Relaxed structures: BaH2O7Cl2

In BaH2O7Cl2, one O atom in 14 (site 4 of 4) was replaced by P, As or Se. All runs used one cell of 24 atoms, in which the atoms and the lattice relaxed.

BaH2O7Cl2 (C2/c), relaxed in SG4 (VASP):
{"group": "C2/c", "cell": {"a": 12.619, "b": 7.897, "c": 8.902, "beta": 131.98}, "sites": [["Ba", "4e", 0, 0.1412, 0.25], ["Cl", "8f", 0.1939, 0.4779, 0.6888], ["H", "8f", 0.0432, 0.266, 0.8681], ["O", "4e", 0, 0.1938, 0.75], ["O", "8f", 0.1137, 0.3581, 0.1099], ["O", "8f", 0.1528, 0.0202, 0.6385], ["O", "8f", 0.1899, 0.408, 0.5279]]}

P substituting for O (site 4 of 4) in BaH2O7Cl2 (C2/c), 1 in 14, spin-polarized, relaxed in HSE06 (our DFT code):
24
Lattice="6.2934 -3.4967 -0.2919 7.3161 5.1282 0.1528 0.8357 4.7344 7.0065" pbc="T T T"
H 5.066 -1.233 0.689
O 7.594 2.211 0.709
O 1.193 0.215 1.032
Cl 8.169 0.97 1.363
O 12.074 3.415 1.625
Ba 5.879 4.241 1.845
O 9.153 1.359 2.44
H 12.234 3.993 2.382
Cl 9.272 5.249 2.463
O 2.082 1.47 2.851
O 8.364 4.476 3.367
O 6.166 1.949 3.531
O 12.306 5.034 4.073
O 5.223 5.077 4.389
Cl 5.268 1.223 4.483
H 2.278 2.458 4.564
Ba 8.682 2.218 5.083
O 2.461 2.997 5.344
Cl 6.062 5.352 5.588
O 6.107 1.026 5.7
O 6.625 4.06 6.035
H 9.322 7.686 6.233
O 5.104 5.778 6.627
P 10.178 4.774 6.849

P substituting for O (site 4 of 4) in BaH2O7Cl2 (C2/c), 1 in 14, spin-polarized, relaxed in PBEsol (our DFT code):
24
Lattice="6.2248 -3.478 -0.2197 7.0982 4.8533 0.1591 0.7924 4.5164 6.8795" pbc="T T T"
H 5.035 -1.254 0.744
O 7.387 2.048 0.705
O 1.149 0.22 0.969
Cl 8.017 0.774 1.314
O 11.803 3.113 1.696
Ba 5.66 3.967 1.843
O 9.019 1.155 2.417
Cl 9.054 4.947 2.399
H 11.935 3.7 2.473
O 2.177 1.465 2.761
O 8.119 4.232 3.358
O 6.027 1.7 3.479
O 11.835 4.56 4.122
O 5.038 4.789 4.379
Cl 5.134 1.031 4.509
H 2.226 2.234 4.452
Ba 8.524 1.969 5
O 2.422 2.776 5.25
Cl 5.939 5.092 5.556
O 13.153 5.632 5.841
O 6.501 3.781 6.029
H 9.026 7.211 6.16
P 9.983 4.502 6.615
O 5.013 5.571 6.633

P substituting for O (site 4 of 4) in BaH2O7Cl2 (C2/c), 1 in 14, spin-polarized, relaxed in r2SCAN (our DFT code):
24
Lattice="6.2579 -3.5911 -0.2432 6.9891 4.7481 0.1799 0.71 4.5466 7.0078" pbc="T T T"
H 5.048 -1.303 0.792
O 7.279 1.907 0.792
O 1.178 0.217 0.983
Cl 7.911 0.649 1.395
O 11.777 2.934 1.755
Ba 5.567 3.863 1.919
Cl 9.006 4.827 2.401
O 8.908 1.038 2.482
H 11.844 3.52 2.523
O 2.306 1.439 2.719
O 8.085 4.164 3.397
O 5.962 1.601 3.585
O 11.658 4.379 4.258
H 2.162 2.233 4.503
O 4.952 4.786 4.45
Cl 5.08 0.942 4.62
Ba 8.478 1.899 5.081
O 2.298 2.78 5.29
Cl 5.833 5.019 5.65
O 12.989 5.428 5.96
O 6.37 3.686 6.05
H 8.802 7.1 6.195
O 4.905 5.448 6.732
P 9.795 4.434 6.811

Se substituting for O (site 4 of 4) in BaH2O7Cl2 (C2/c), 1 in 14, relaxed in HSE06 (our DFT code):
24
Lattice="6.9334 -4.3793 -0.3373 6.4848 3.6576 -0.1479 -0.0879 4.1581 7.0419" pbc="T T T"
O 6.993 0.782 0.835
H 5.323 -2.206 0.92
O 1.235 0.17 0.962
Cl 7.844 -0.372 1.203
O 11.941 0.916 1.567
Ba 5.098 2.635 1.751
Cl 8.641 3.488 1.926
O 8.736 -0.022 2.336
H 11.61 1.418 2.323
O 2.764 1.102 2.539
O 7.771 2.995 3.018
O 5.841 0.562 3.653
O 10.918 2.341 3.923
H 1.802 2.001 4.017
O 4.303 3.594 4.392
Cl 4.983 -0.09 4.677
O 1.378 2.354 4.811
Ba 8.514 0.608 4.94
H 8.046 5.345 5.341
O 12.395 3.174 5.615
Cl 5.05 3.915 5.636
O 5.504 2.642 6.215
Se 9.145 3.55 6.552
O 4.038 4.493 6.57

Se substituting for O (site 4 of 4) in BaH2O7Cl2 (C2/c), 1 in 14, relaxed in PBEsol (our DFT code):
24
Lattice="6.7788 -4.225 -0.3617 6.3857 3.5994 -0.1383 -0.0703 4.0797 6.9935" pbc="T T T"
O 6.836 0.824 0.827
H 5.263 -2.046 0.888
O 1.173 0.201 0.935
Cl 7.732 -0.328 1.166
O 11.762 1.023 1.574
Ba 4.971 2.636 1.742
Cl 8.488 3.445 1.923
O 8.66 0.03 2.292
H 11.399 1.538 2.331
O 2.709 1.138 2.548
O 7.602 2.937 3.024
O 5.73 0.607 3.598
H 1.739 1.966 3.911
O 10.692 2.3 3.857
O 4.187 3.512 4.394
Cl 4.864 -0.062 4.633
O 1.284 2.309 4.715
Ba 8.353 0.668 4.872
H 7.902 5.237 5.264
O 12.193 3.127 5.584
Cl 4.987 3.872 5.621
O 5.52 2.594 6.186
Se 9.04 3.583 6.421
O 3.977 4.416 6.61

Se substituting for O (site 4 of 4) in BaH2O7Cl2 (C2/c), 1 in 14, relaxed in r2SCAN (our DFT code):
24
Lattice="6.7699 -4.1472 -0.4003 6.4223 3.6048 -0.1482 -0.0669 4.0643 7.1025" pbc="T T T"
H 5.261 -1.925 0.93
O 1.207 0.169 0.948
O 6.803 0.764 0.912
Cl 7.8 -0.302 1.204
O 11.833 1.162 1.588
Ba 4.997 2.656 1.769
Cl 8.545 3.443 1.932
O 8.73 0.12 2.299
H 11.465 1.654 2.339
O 2.735 1.129 2.534
O 7.653 2.979 3.041
O 5.738 0.623 3.664
H 1.688 1.981 3.932
O 10.72 2.357 3.944
O 4.201 3.491 4.462
Cl 4.875 -0.018 4.708
O 1.167 2.329 4.672
Ba 8.358 0.773 4.929
H 7.722 5.272 5.222
O 12.232 3.17 5.645
Cl 5.018 3.85 5.67
O 5.603 2.588 6.193
Se 9.064 3.724 6.526
O 4.023 4.339 6.689

Se substituting for O (site 4 of 4) in BaH2O7Cl2 (C2/c), 1 in 14, relaxed in SG4 (VASP):
24
Lattice="6.8376 -4.2841 -0.3458 6.4185 3.6146 -0.1457 -0.079 4.0973 6.9934" pbc="T T T"
O 6.921 0.824 0.802
H 5.271 -2.112 0.892
O 1.18 0.207 0.943
Cl 7.769 -0.35 1.165
O 11.795 0.967 1.564
Ba 5.008 2.634 1.725
Cl 8.529 3.461 1.917
O 8.678 -0.013 2.305
H 11.447 1.479 2.325
O 2.722 1.132 2.551
O 7.647 2.952 3.014
O 5.773 0.578 3.586
O 10.751 2.308 3.856
H 1.781 1.954 3.958
O 4.229 3.54 4.385
Cl 4.899 -0.07 4.624
O 1.366 2.299 4.779
Ba 8.411 0.616 4.888
H 8.026 5.241 5.312
O 12.256 3.133 5.569
Cl 5.008 3.883 5.623
O 5.495 2.6 6.203
Se 9.091 3.511 6.442
O 3.994 4.456 6.589
